Relaxed structures: Ti4GeN2

In Ti4GeN2, one Ge atom in 6 was replaced by In or Sn. All runs used one cell of 42 atoms, in which the atoms and the lattice relaxed.

Ti4GeN2 (Cmcm), relaxed in r2SCAN+D3(BJ):
{"group": "Cmcm", "cell": {"a": 3.168, "b": 10.128, "c": 10.571}, "sites": [["Ge", "4c", 0, 0.1088, 0.25], ["N", "8f", 0, 0.366, 0.0612], ["Ti", "4a", 0, 0, 0], ["Ti", "4c", 0, 0.4167, 0.25], ["Ti", "8f", 0, 0.2599, 0.6045]]}

Ti4GeN2 (Cmcm), relaxed in HSE06:
{"group": "Cmcm", "cell": {"a": 3.176, "b": 10.124, "c": 10.565}, "sites": [["Ge", "4c", 0, 0.1088, 0.25], ["N", "8f", 0, 0.3655, 0.0616], ["Ti", "4a", 0, 0, 0], ["Ti", "4c", 0, 0.4162, 0.25], ["Ti", "8f", 0, 0.2594, 0.6034]]}

In substituting for Ge in Ti4GeN2 (Cmcm), 1 in 6, relaxed in r2SCAN:
{"group": "Amm2", "cell": {"a": 10.693, "b": 9.532, "c": 10.272}, "sites": [["Ge", "2a", 0, 0, 0.442], ["Ge", "4d", 0, 0.1671, 0.9419], ["Ge", "4e", 0.5, 0.1725, 0.7224], ["In", "2b", 0.5, 0, 0.2269], ["N", "4c", 0.1878, 0, 0.6992], ["N", "4c", 0.3093, 0, 0.965], ["N", "8f", 0.1874, 0.1668, 0.1987], ["N", "8f", 0.3089, 0.1648, 0.4676], ["Ti", "2a", 0, 0, 0.7504], ["Ti", "2b", 0.5, 0, 0.9141], ["Ti", "4c", 0.1447, 0, 0.0742], ["Ti", "4c", 0.2448, 0, 0.3367], ["Ti", "4c", 0.3534, 0, 0.5941], ["Ti", "4d", 0, 0.1666, 0.2495], ["Ti", "4e", 0.5, 0.1711, 0.4276], ["Ti", "8f", 0.1444, 0.166, 0.5746], ["Ti", "8f", 0.2481, 0.1673, 0.8327], ["Ti", "8f", 0.3485, 0.1675, 0.0878]]}

In substituting for Ge in Ti4GeN2 (Cmcm), 1 in 6, relaxed in PBEsol:
{"group": "Amm2", "cell": {"a": 10.655, "b": 9.443, "c": 10.187}, "sites": [["Ge", "2a", 0, 0, 0.4433], ["Ge", "4d", 0, 0.1672, 0.9432], ["Ge", "4e", 0.5, 0.1724, 0.7212], ["In", "2b", 0.5, 0, 0.2262], ["N", "4c", 0.1879, 0, 0.6998], ["N", "4c", 0.3095, 0, 0.9645], ["N", "8f", 0.1875, 0.1667, 0.1992], ["N", "8f", 0.3088, 0.1649, 0.467], ["Ti", "2a", 0, 0, 0.7499], ["Ti", "2b", 0.5, 0, 0.9143], ["Ti", "4c", 0.1455, 0, 0.0744], ["Ti", "4c", 0.2449, 0, 0.3364], ["Ti", "4c", 0.3526, 0, 0.5938], ["Ti", "4d", 0, 0.1665, 0.2489], ["Ti", "4e", 0.5, 0.1712, 0.4279], ["Ti", "8f", 0.1452, 0.166, 0.5751], ["Ti", "8f", 0.2483, 0.1675, 0.8326], ["Ti", "8f", 0.348, 0.1676, 0.0876]]}

In substituting for Ge in Ti4GeN2 (Cmcm), 1 in 6, relaxed in r2SCAN+D3(BJ):
{"group": "Amm2", "cell": {"a": 10.643, "b": 9.48, "c": 10.213}, "sites": [["Ge", "2a", 0, 0, 0.442], ["Ge", "4d", 0, 0.167, 0.9417], ["Ge", "4e", 0.5, 0.1724, 0.7225], ["In", "2b", 0.5, 0, 0.2271], ["N", "4c", 0.1878, 0, 0.6993], ["N", "4c", 0.3093, 0, 0.9648], ["N", "8f", 0.1874, 0.1667, 0.199], ["N", "8f", 0.3089, 0.1648, 0.4673], ["Ti", "2a", 0, 0, 0.7504], ["Ti", "2b", 0.5, 0, 0.9141], ["Ti", "4c", 0.1445, 0, 0.0737], ["Ti", "4c", 0.2448, 0, 0.3366], ["Ti", "4c", 0.3536, 0, 0.5944], ["Ti", "4d", 0, 0.1665, 0.2497], ["Ti", "4e", 0.5, 0.1713, 0.4274], ["Ti", "8f", 0.1441, 0.1661, 0.5742], ["Ti", "8f", 0.2482, 0.1673, 0.8327], ["Ti", "8f", 0.3488, 0.1675, 0.0883]]}

In substituting for Ge in Ti4GeN2 (Cmcm), 1 in 6, relaxed in HSE06:
{"group": "Amm2", "cell": {"a": 10.637, "b": 9.507, "c": 10.207}, "sites": [["Ge", "2a", 0, 0, 0.4418], ["Ge", "4d", 0, 0.1671, 0.9418], ["Ge", "4e", 0.5, 0.1724, 0.7225], ["In", "2b", 0.5, 0, 0.2268], ["N", "4c", 0.1874, 0, 0.6989], ["N", "4c", 0.3096, 0, 0.965], ["N", "8f", 0.1871, 0.1668, 0.1984], ["N", "8f", 0.3094, 0.1646, 0.4677], ["Ti", "2a", 0, 0, 0.7502], ["Ti", "2b", 0.5, 0, 0.9146], ["Ti", "4c", 0.1455, 0, 0.0744], ["Ti", "4c", 0.2447, 0, 0.337], ["Ti", "4c", 0.3528, 0, 0.5938], ["Ti", "4d", 0, 0.1666, 0.2491], ["Ti", "4e", 0.5, 0.1709, 0.4281], ["Ti", "8f", 0.1452, 0.1661, 0.5747], ["Ti", "8f", 0.2479, 0.1673, 0.8329], ["Ti", "8f", 0.348, 0.1675, 0.0876]]}

Sn substituting for Ge in Ti4GeN2 (Cmcm), 1 in 6, relaxed in r2SCAN:
{"group": "Amm2", "cell": {"a": 10.677, "b": 9.575, "c": 10.249}, "sites": [["Ge", "2a", 0, 0, 0.4419], ["Ge", "4d", 0, 0.1669, 0.942], ["Ge", "4e", 0.5, 0.1694, 0.7226], ["N", "4c", 0.1878, 0, 0.699], ["N", "4c", 0.3095, 0, 0.9656], ["N", "8f", 0.1872, 0.167, 0.1987], ["N", "8f", 0.309, 0.165, 0.4674], ["Sn", "2b", 0.5, 0, 0.2265], ["Ti", "2a", 0, 0, 0.7508], ["Ti", "2b", 0.5, 0, 0.9151], ["Ti", "4c", 0.1447, 0, 0.074], ["Ti", "4c", 0.2451, 0, 0.3358], ["Ti", "4c", 0.3531, 0, 0.5937], ["Ti", "4d", 0, 0.1667, 0.25], ["Ti", "4e", 0.5, 0.1717, 0.4263], ["Ti", "8f", 0.1444, 0.1661, 0.5744], ["Ti", "8f", 0.2481, 0.1666, 0.8328], ["Ti", "8f", 0.3488, 0.1683, 0.0886]]}

Sn substituting for Ge in Ti4GeN2 (Cmcm), 1 in 6, relaxed in PBEsol:
{"group": "Amm2", "cell": {"a": 10.636, "b": 9.491, "c": 10.158}, "sites": [["Ge", "2a", 0, 0, 0.4433], ["Ge", "4d", 0, 0.167, 0.9434], ["Ge", "4e", 0.5, 0.1694, 0.7212], ["N", "4c", 0.1879, 0, 0.6996], ["N", "4c", 0.3097, 0, 0.965], ["N", "8f", 0.1873, 0.1669, 0.1992], ["N", "8f", 0.3089, 0.1651, 0.4668], ["Sn", "2b", 0.5, 0, 0.2257], ["Ti", "2a", 0, 0, 0.7506], ["Ti", "2b", 0.5, 0, 0.9151], ["Ti", "4c", 0.1454, 0, 0.0744], ["Ti", "4c", 0.2454, 0, 0.3355], ["Ti", "4c", 0.3524, 0, 0.5932], ["Ti", "4d", 0, 0.1667, 0.2496], ["Ti", "4e", 0.5, 0.1719, 0.4266], ["Ti", "8f", 0.1451, 0.1661, 0.575], ["Ti", "8f", 0.2482, 0.1668, 0.8327], ["Ti", "8f", 0.3484, 0.1682, 0.0883]]}

Sn substituting for Ge in Ti4GeN2 (Cmcm), 1 in 6, relaxed in r2SCAN+D3(BJ):
{"group": "Amm2", "cell": {"a": 10.627, "b": 9.524, "c": 10.187}, "sites": [["Ge", "2a", 0, 0, 0.4418], ["Ge", "4d", 0, 0.1669, 0.9419], ["Ge", "4e", 0.5, 0.1693, 0.7228], ["N", "4c", 0.1878, 0, 0.6992], ["N", "4c", 0.3096, 0, 0.9654], ["N", "8f", 0.1873, 0.167, 0.199], ["N", "8f", 0.309, 0.165, 0.4671], ["Sn", "2b", 0.5, 0, 0.2266], ["Ti", "2a", 0, 0, 0.7509], ["Ti", "2b", 0.5, 0, 0.9151], ["Ti", "4c", 0.1445, 0, 0.0737], ["Ti", "4c", 0.2451, 0, 0.3357], ["Ti", "4c", 0.3534, 0, 0.5939], ["Ti", "4d", 0, 0.1667, 0.2501], ["Ti", "4e", 0.5, 0.1718, 0.4261], ["Ti", "8f", 0.1441, 0.1662, 0.5741], ["Ti", "8f", 0.2481, 0.1666, 0.8328], ["Ti", "8f", 0.3491, 0.1684, 0.089]]}

Sn substituting for Ge in Ti4GeN2 (Cmcm), 1 in 6, relaxed in HSE06:
{"group": "Amm2", "cell": {"a": 10.621, "b": 9.548, "c": 10.182}, "sites": [["Ge", "2a", 0, 0, 0.4419], ["Ge", "4d", 0, 0.1669, 0.9421], ["Ge", "4e", 0.5, 0.1693, 0.7227], ["N", "4c", 0.1874, 0, 0.6988], ["N", "4c", 0.3098, 0, 0.9657], ["N", "8f", 0.1868, 0.167, 0.1985], ["N", "8f", 0.3094, 0.1648, 0.4675], ["Sn", "2b", 0.5, 0, 0.2262], ["Ti", "2a", 0, 0, 0.7506], ["Ti", "2b", 0.5, 0, 0.9158], ["Ti", "4c", 0.1455, 0, 0.0743], ["Ti", "4c", 0.2448, 0, 0.336], ["Ti", "4c", 0.3523, 0, 0.5933], ["Ti", "4d", 0, 0.1667, 0.2498], ["Ti", "4e", 0.5, 0.1714, 0.4266], ["Ti", "8f", 0.1451, 0.1662, 0.5746], ["Ti", "8f", 0.2479, 0.1666, 0.8329], ["Ti", "8f", 0.3481, 0.1683, 0.0884]]}
